Computed properties of Cu5Ge (Cmmm)

The starting structure is a calculated one from the Alexandria database (agm001192489).

Our DFT code relaxed the cell in r2SCAN, with our DFT code's soft PAW datasets, plane waves to 500 eV, Gaussian smearing of 0.1 eV. A copy was also relaxed with PBEsol (our DFT code) and the machine-learned potential PET-MAD-S 1.6.

Computing times, on virtual CPUs of a shared AMD EPYC server
Method | k-points | One run
r2SCAN (our DFT code) | 11×11×11 | 64 s on 1 CPU
r2SCAN (VASP) | 11×11×11 | not given
PBEsol (our DFT code) | 11×11×11 | 51 s on 1 CPU
r2SCAN-L (VASP) | 11×11×11 | not given
HSE06 (our DFT code) | 10×10×10 | 35 s on 12 CPUs
HISS (our DFT code) | 10×10×10 | 35 s on 12 CPUs
PET-MAD-S 1.6 | n/a | under 1 s on 1 CPU
One run is the wall time to compute the 6-atom cell from scratch, at fixed geometry with those k-points, plus any analysis of its bands, orbitals and charges, which differs between methods.

The density of states is a broadened average over interpolated bands, and can be 20% or more from the value at the Fermi level itself.

The crystal is orthorhombic, Cmmm (No. 65), with a = 3.659 Å, b = 10.767 Å, c = 3.665 Å. Its sites are Cu 2a (0, 0, 0), 4i (0, 0.3302, 0), 4j (0, 0.1665, 1/2); Ge 2c (0, 1/2, 1/2).

Property | r2SCAN | PBEsol | PET-MAD-S 1.6
Formation energy (eV/atom) | 0.017 | −0.019 | 0.027
Volume per atom (Å³) | 12.04 | 11.89 | 12.06
Bulk modulus (GPa) | n/a | 156 | 125
Density of states at E_F (states/eV per atom) | 0.29 | 0.30 | n/a
Shear modulus (GPa) | n/a | 51 | 49
Debye temperature from elasticity (K) | n/a | 349 | 340
Highest phonon at Γ (cm⁻¹) | n/a | 237 | 225

It has no band gap in r2SCAN. It has none in HSE06 or HISS either.

At 0 K, PBEsol finds no imaginary vibration at the zone centre.